Computed properties of Sc3S4 (I-43d)

Sc3S4 was built from La3S4 (I-43d) by replacing La by Sc.

Structure relaxed by PBEsol in our DFT code. Relaxed separately: the machine-learned potential MACE-MPA-0.

Computing times, on virtual CPUs of a shared AMD EPYC server
Method | k-points | One run
PBEsol (our DFT code) | 6×6×6 | 49 s on 1 CPU
r2SCAN (VASP) | 6×6×6 | not given
TM (VASP) | 6×6×6 | not given
HSE06 (our DFT code) | 3×3×3 | 88 s on 1 CPU
HISS (our DFT code) | 3×3×3 | 1.8 min on 1 CPU
MACE-MPA-0 | n/a | under 1 s on 1 CPU
One run is the wall time to compute the 14-atom cell from scratch, at fixed geometry with those k-points, plus any analysis of its bands, orbitals and charges, which differs between methods.

A machine-learned potential finds that this structure, once disturbed, distorts and gains at least 81 meV per atom. The formation energy's elemental references include the S8 molecule. The density of states is a broadened average over interpolated bands, and can be 20% or more from the value at the Fermi level itself.

data_Sc3S4
_symmetry_space_group_name_H-M 'I-43d'
_symmetry_Int_Tables_number 220
_cell_length_a 7.799
_cell_length_b 7.799
_cell_length_c 7.799
_cell_angle_alpha 90
_cell_angle_beta 90
_cell_angle_gamma 90
loop_
_atom_site_label
_atom_site_fract_x
_atom_site_fract_y
_atom_site_fract_z
S1 0.1822 0.1822 0.1822
Sc1 0 0.25 0.875

At 0 K, PBEsol finds it unstable, with imaginary vibration at the zone centre (down to 65i cm⁻¹).

Property | Method and value
Formation energy (eV/atom) | PBEsol gives −1.897, MACE-MPA-0 gives −1.793
Volume per atom (Å³) | PBEsol gives 16.94, MACE-MPA-0 gives 17.86
Bulk modulus (GPa) | MACE-MPA-0 gives 84
Density of states within 0.4 eV of E_F (states/eV per atom) | PBEsol gives 0.63
Highest phonon at Γ (cm⁻¹) | PBEsol gives 315, MACE-MPA-0 gives 293

It has no band gap in PBEsol, and the states at the Fermi level are mainly Sc d.